Relaxed structures: Sr2Si

Biaxial strain was applied to Sr2Si in the (010) plane. Positive strain is tensile. The atoms and the rest of the lattice relaxed, so that the only stress is the imposed one.

Sr2Si (Pnma), -1.5% biaxial strain in the (010) plane, relaxed in PBE (GPAW):
{"group": "Pnma", "cell": {"a": 8.008, "b": 5.208, "c": 9.466}, "sites": [["Si", "4c", 0.2474, 0.75, 0.4009], ["Sr", "4c", 0.0174, 0.25, 0.1765], ["Sr", "4c", 0.1533, 0.25, 0.5791]]}

Sr2Si (Pnma), -0.75% biaxial strain in the (010) plane, relaxed in PBE (GPAW):
{"group": "Pnma", "cell": {"a": 8.069, "b": 5.179, "c": 9.538}, "sites": [["Si", "4c", 0.2475, 0.75, 0.3991], ["Sr", "4c", 0.0182, 0.25, 0.1749], ["Sr", "4c", 0.1518, 0.25, 0.5783]]}

Sr2Si (Pnma), +0.75% biaxial strain in the (010) plane, relaxed in PBE (GPAW):
{"group": "Pnma", "cell": {"a": 8.191, "b": 5.123, "c": 9.682}, "sites": [["Si", "4c", 0.2476, 0.75, 0.396], ["Sr", "4c", 0.0191, 0.25, 0.172], ["Sr", "4c", 0.1494, 0.25, 0.577]]}

Sr2Si (Pnma), +1.5% biaxial strain in the (010) plane, relaxed in PBE (GPAW):
{"group": "Pnma", "cell": {"a": 8.252, "b": 5.097, "c": 9.754}, "sites": [["Si", "4c", 0.2476, 0.75, 0.3946], ["Sr", "4c", 0.0192, 0.25, 0.1708], ["Sr", "4c", 0.1485, 0.25, 0.5764]]}

Sr2Si (Pnma), +1.5% biaxial strain in the (010) plane, other dimensions held, relaxed in PBE (GPAW):
{"group": "Pnma", "cell": {"a": 8.252, "b": 5.151, "c": 9.754}, "sites": [["Si", "4c", 0.2478, 0.75, 0.3964], ["Sr", "4c", 0.0185, 0.25, 0.1705], ["Sr", "4c", 0.1485, 0.25, 0.5771]]}
